Crystal record: SnBi3 (R-3m)

This crystal was modelled from SnP3 (R-3m) by replacing P by Bi.

How was it computed?
PBEsol: plane-wave DFT (VASP), gave the structure
r2SCAN+rVV10: meta-GGA DFT (VASP), at the PBEsol geometry

Computing times, on virtual CPUs of a shared Intel Xeon server
Method | k-points | One run
PBEsol (VASP) | 6×6×6 | 3.3 min on 1 CPU
r2SCAN+rVV10 (VASP) | 6×6×6 | 7.5 min on 2 CPUs
One run is the wall time to compute the 8-atom cell from scratch, at fixed geometry with those k-points, plus any analysis of its bands, orbitals and charges, which differs between methods.

The density of states is a broadened average over interpolated bands, and can be 20% or more from the value at the Fermi level itself.

What does the calculation predict?
Property | PBEsol | r2SCAN+rVV10
Formation energy (eV/atom) | 0.025 | n/a
Volume per atom (Å³) | 31.86 | n/a
Density of states at E_F (states/eV per atom) | 0.54 | 0.48
Highest phonon at Γ (cm⁻¹) | 85 | n/a

It has no band gap in PBEsol, and the states at the Fermi level are mainly Bi p. The machine-learned potential SevenNet-l3i5 has no result, as it relaxes the crystal to another structure.

What is known of its stability?
At 0 K, PBEsol finds a vibration that is very soft or unstable. In PBEsol it is unstable against its elements.

Where are the atoms?
data_SnBi3
_symmetry_space_group_name_H-M 'R-3m'
_symmetry_Int_Tables_number 166
_cell_length_a 8.84
_cell_length_b 8.84
_cell_length_c 11.299
_cell_angle_alpha 90
_cell_angle_beta 90
_cell_angle_gamma 120
loop_
_atom_site_label
_atom_site_fract_x
_atom_site_fract_y
_atom_site_fract_z
Bi1 0.1809 0.3617 0.0636
Sn1 0 0 0.2047